Relaxed structures: Co2Ni3Si10

Biaxial strain was applied to Co2Ni3Si10 in the (001) plane. Positive strain is tensile. Indices refer to the conventional cell of the ordered crystal (Immm). On the cubic axes of the simpler crystal in which Co and Ni aren't told apart, (001) is of the type {110}. The atoms and the rest of the lattice relaxed, so that the only stress is the imposed one.

Co2Ni3Si10 (Immm), relaxed in PBEsol (VASP):
{"group": "Immm", "cell": {"a": 3.777, "b": 5.336, "c": 18.895}, "sites": [["Co", "4i", 0, 0, 0.3007], ["Ni", "2c", 0, 0, 0.5], ["Ni", "4i", 0, 0, 0.0989], ["Si", "4g", 0, 0.2513, 0], ["Si", "8l", 0, 0.2485, 0.398], ["Si", "8l", 0, 0.2511, 0.2016]]}

Co2Ni3Si10 (Immm), -2% biaxial strain in the (001) plane, relaxed in PBEsol (VASP):
{"group": "Immm", "cell": {"a": 3.701, "b": 5.229, "c": 19.171}, "sites": [["Co", "4i", 0, 0, 0.3009], ["Ni", "2c", 0, 0, 0.5], ["Ni", "4i", 0, 0, 0.0988], ["Si", "4g", 0, 0.2475, 0], ["Si", "8l", 0, 0.2449, 0.3981], ["Si", "8l", 0, 0.2467, 0.2016]]}

Co2Ni3Si10 (Immm), -1% biaxial strain in the (001) plane, relaxed in PBEsol (VASP):
{"group": "Immm", "cell": {"a": 3.739, "b": 5.283, "c": 19.03}, "sites": [["Co", "4i", 0, 0, 0.3008], ["Ni", "2c", 0, 0, 0.5], ["Ni", "4i", 0, 0, 0.0988], ["Si", "4g", 0, 0.2494, 0], ["Si", "8l", 0, 0.2467, 0.3981], ["Si", "8l", 0, 0.2489, 0.2016]]}

Co2Ni3Si10 (Immm), +1% biaxial strain in the (001) plane, relaxed in PBEsol (VASP):
{"group": "Immm", "cell": {"a": 3.815, "b": 5.389, "c": 18.757}, "sites": [["Co", "4i", 0, 0, 0.3006], ["Ni", "2c", 0, 0, 0.5], ["Ni", "4i", 0, 0, 0.0989], ["Si", "4g", 0, 0.2534, 0], ["Si", "8l", 0, 0.2505, 0.398], ["Si", "8l", 0, 0.2534, 0.2017]]}

Co2Ni3Si10 (Immm), +2% biaxial strain in the (001) plane, relaxed in PBEsol (VASP):
{"group": "Immm", "cell": {"a": 3.852, "b": 5.443, "c": 18.622}, "sites": [["Co", "4i", 0, 0, 0.3006], ["Ni", "2c", 0, 0, 0.5], ["Ni", "4i", 0, 0, 0.099], ["Si", "4g", 0, 0.2555, 0], ["Si", "8l", 0, 0.2525, 0.398], ["Si", "8l", 0, 0.2556, 0.2017]]}

Co2Ni3Si10 (Immm), +2% biaxial strain in the (001) plane, other dimensions held, relaxed in PBEsol (VASP):
{"group": "Immm", "cell": {"a": 3.852, "b": 5.443, "c": 18.892}, "sites": [["Co", "4i", 0, 0, 0.3006], ["Ni", "2c", 0, 0, 0.5], ["Ni", "4i", 0, 0, 0.099], ["Si", "4g", 0, 0.2536, 0], ["Si", "8l", 0, 0.2507, 0.3979], ["Si", "8l", 0, 0.2539, 0.2017]]}
